Computed properties of LuLaRu6Si4 (P6/mmm)

The starting structure is that of LaRu3Si2 (P6_3/m), with 1/2 of the La replaced by Lu in one ordered arrangement.

We optimised the atoms and lattice with plane-wave r2SCAN in VASP, keeping the symmetry. For comparison we relaxed it with the machine-learned potential PET-OMAD-S.

Computing times, on virtual CPUs of a shared server
Method | k-points | One run
r2SCAN (VASP) | 7×7×4 | not given
r2SCAN (GPAW) | 7×7×4 | 4.1 min on 8 CPUs
PET-OMAD-S | n/a | under 1 s on 1 CPU
One run is the wall time to compute the 12-atom cell from scratch, at fixed geometry with those k-points, plus any analysis of its bands, orbitals and charges, which differs between methods.

A machine-learned potential finds that this structure, once disturbed, distorts and gains at least 19 meV per atom. The density of states is a broadened average over interpolated bands, and can be 20% or more from the value at the Fermi level itself. The orbitals' densities at the program's own Fermi level add up to more than the r2SCAN density of states. Two such values in three are over 10% too low, and some by half.

Formation energy (eV/atom): r2SCAN gives −0.657, PET-OMAD-S gives −0.616
Volume per atom (Å³): r2SCAN gives 16.20, PET-OMAD-S gives 15.90
Density of states within 0.4 eV of E_F (states/eV per atom): r2SCAN gives 0.76

It has no band gap in r2SCAN, and the states at the Fermi level are mainly Ru d.

At 0 K, PET-OMAD-S finds it unstable, with imaginary vibration at the zone centre (down to 102i cm⁻¹).

The crystal is hexagonal (P6/mmm). Its primitive cell in extended XYZ format, in Å:
12
Lattice="-2.7868 4.8269 0 -2.7868 -4.8269 0 0 0 7.2268" pbc="T T T"
Si -2.787 -1.609 0
Si -2.787 1.609 3.613
Si -2.787 1.609 0
Si -2.787 -1.609 3.613
Ru -1.393 2.413 1.782
Ru -2.787 0 5.445
Ru -1.393 -2.413 1.782
Ru -1.393 2.413 5.445
Ru -2.787 0 1.782
Ru -1.393 -2.413 5.445
La 0 0 3.613
Lu 0 0 0